Computed properties of Ti8Ru6CuAg (Fmm2)

Ti8Ru6CuAg was modelled from Ti4Ru3Cu (Pmmm) by rearranging the Cu and Ru atoms into a pattern of space group Fmmm, then replacing 50% of the Cu by Ag in an ordered pattern.

Method
Structure relaxed by r2SCAN in the program VASP. Relaxed separately: PBEsol (GPAW) and the machine-learned potential PET-OMat-S.

Computing times, on virtual CPUs of a shared Intel Xeon server
Method | k-points | One run
r2SCAN (VASP) | 6×6×6 | not given
r2SCAN (GPAW) | 6×6×6 | 36 min on 8 CPUs
PBEsol (GPAW) | 6×6×6 | 8.2 min on 8 CPUs
SCAN+rVV10 (VASP) | 6×6×6 | not given
PET-OMat-S | n/a | under 1 s on 1 CPU
One run is the wall time to compute the 16-atom cell from scratch, at fixed geometry with those k-points, plus any analysis of its bands, orbitals and charges, which differs between methods.

The density of states is a broadened average over interpolated bands, and can be 20% or more from the value at the Fermi level itself.

Structure
The crystal is orthorhombic (Fmm2). Its primitive cell in POSCAR format:
Ti8Ru6CuAg
1.0
-3.0945 4.3709 0.0024
-3.0945 -4.3709 -0.0024
3.0945 -0.0047 8.7222
Ti Ag Ru Cu
8 1 6 1
Direct
0.9995 0.9995 0.999
0.4995 0.4995 0.999
0.2497 0.2497 0.4995
0.7497 0.7497 0.4995
0.3793 0.8793 0.2448
0.8655 0.3655 0.2448
0.6345 0.1345 0.756
0.1215 0.6215 0.756
0.2502 0.7502 0.5004
0.7496 0.2496 0.4991
0.4991 0.9991 0.9981
0.8758 0.8723 0.248
0.3723 0.3758 0.248
0.1245 0.1254 0.7499
0.6254 0.6245 0.7499
0.004 0.504 0.008

Properties
Property | r2SCAN | PBEsol | PET-OMat-S
Formation energy (eV/atom) | −0.574 | −0.505 | −0.503
Volume per atom (Å³) | 14.75 | 14.40 | 14.91
Bulk modulus (GPa) | n/a | n/a | 179
Density of states within 0.4 eV of E_F (states/eV per atom) | 0.59 | 0.64 | n/a

It has no band gap in r2SCAN, and the states at the Fermi level are mainly Ti d.

Stability
At 0 K, PET-OMat-S finds no imaginary vibration in a supercell of 64 atoms.